Relaxed structures: BaRh3Sn2

In BaRh3Sn2, every Sn atom was replaced by Al, Ga or Ge. Each began in the structure of BaRh3Sn2, and the atoms and the lattice relaxed within its symmetry.

BaRh3Sn2 (P6/mmm), relaxed in PBEsol (our DFT code):
{"group": "P6/mmm", "cell": {"a": 5.962, "c": 4.0}, "sites": [["Ba", "1a", 0, 0, 0], ["Rh", "3g", 0, 0.5, 0.5], ["Sn", "2c", "1/3", "2/3", 0]]}

BaRh3Sn2 (P6/mmm), relaxed in SOGGA (VASP):
{"group": "P6/mmm", "cell": {"a": 5.923, "c": 4.002}, "sites": [["Ba", "1a", 0, 0, 0], ["Rh", "3g", 0, 0.5, 0.5], ["Sn", "2c", "1/3", "2/3", 0]]}

BaRh3Sn2 (P6/mmm), relaxed in r2SCAN+SOC (our DFT code):
{"group": "P6/mmm", "cell": {"a": 6.048, "c": 3.99}, "sites": [["Ba", "1a", 0, 0, 0], ["Rh", "3g", 0, 0.5, 0.5], ["Sn", "2c", "1/3", "2/3", 0]]}

BaRh3Al2 (P6/mmm), relaxed in PBEsol (our DFT code):
{"group": "P6/mmm", "cell": {"a": 5.797, "c": 3.685}, "sites": [["Al", "2c", "1/3", "2/3", 0], ["Ba", "1a", 0, 0, 0], ["Rh", "3g", 0, 0.5, 0.5]]}

BaRh3Al2 (P6/mmm), relaxed in SOGGA (VASP):
{"group": "P6/mmm", "cell": {"a": 5.765, "c": 3.692}, "sites": [["Al", "2c", "1/3", "2/3", 0], ["Ba", "1a", 0, 0, 0], ["Rh", "3g", 0, 0.5, 0.5]]}

BaRh3Al2 (P6/mmm), relaxed in r2SCAN+SOC (our DFT code):
{"group": "P6/mmm", "cell": {"a": 5.885, "c": 3.655}, "sites": [["Al", "2c", "1/3", "2/3", 0], ["Ba", "1a", 0, 0, 0], ["Rh", "3g", 0, 0.5, 0.5]]}

BaRh3Ga2 (P6/mmm), relaxed in PBEsol (our DFT code):
{"group": "P6/mmm", "cell": {"a": 5.754, "c": 3.745}, "sites": [["Ba", "1a", 0, 0, 0], ["Ga", "2c", "1/3", "2/3", 0], ["Rh", "3g", 0, 0.5, 0.5]]}

BaRh3Ga2 (P6/mmm), relaxed in SOGGA (VASP):
{"group": "P6/mmm", "cell": {"a": 5.723, "c": 3.745}, "sites": [["Ba", "1a", 0, 0, 0], ["Ga", "2c", "1/3", "2/3", 0], ["Rh", "3g", 0, 0.5, 0.5]]}

BaRh3Ga2 (P6/mmm), relaxed in r2SCAN+SOC (our DFT code):
{"group": "P6/mmm", "cell": {"a": 5.832, "c": 3.732}, "sites": [["Ba", "1a", 0, 0, 0], ["Ga", "2c", "1/3", "2/3", 0], ["Rh", "3g", 0, 0.5, 0.5]]}

BaRh3Ge2 (P6/mmm), relaxed in SOGGA (VASP):
{"group": "P6/mmm", "cell": {"a": 5.755, "c": 3.687}, "sites": [["Ba", "1a", 0, 0, 0], ["Ge", "2c", "1/3", "2/3", 0], ["Rh", "3g", 0, 0.5, 0.5]]}

BaRh3Ge2 (P6/mmm), relaxed in r2SCAN+SOC (our DFT code):
{"group": "P6/mmm", "cell": {"a": 5.86, "c": 3.687}, "sites": [["Ba", "1a", 0, 0, 0], ["Ge", "2c", "1/3", "2/3", 0], ["Rh", "3g", 0, 0.5, 0.5]]}

BaRh3Al2 (P6/mmm), held on the lattice of BaRh3Sn2, relaxed in r2SCAN (our DFT code):
{"group": "P6/mmm", "cell": {"a": 6.049, "c": 3.99}, "sites": [["Al", "2c", "1/3", "2/3", 0], ["Ba", "1a", 0, 0, 0], ["Rh", "3g", 0, 0.5, 0.5]]}

BaRh3Al2 (P6/mmm), held on the lattice of BaRh3Sn2, relaxed in PBEsol (our DFT code):
{"group": "P6/mmm", "cell": {"a": 5.962, "c": 4.0}, "sites": [["Al", "2c", "1/3", "2/3", 0], ["Ba", "1a", 0, 0, 0], ["Rh", "3g", 0, 0.5, 0.5]]}

BaRh3Al2 (P6/mmm), held on the lattice of BaRh3Sn2, relaxed in SOGGA (VASP):
{"group": "P6/mmm", "cell": {"a": 5.923, "c": 4.002}, "sites": [["Al", "2c", "1/3", "2/3", 0], ["Ba", "1a", 0, 0, 0], ["Rh", "3g", 0, 0.5, 0.5]]}

BaRh3Al2 (P6/mmm), held on the lattice of BaRh3Sn2, relaxed in r2SCAN+SOC (our DFT code):
{"group": "P6/mmm", "cell": {"a": 6.048, "c": 3.99}, "sites": [["Al", "2c", "1/3", "2/3", 0], ["Ba", "1a", 0, 0, 0], ["Rh", "3g", 0, 0.5, 0.5]]}
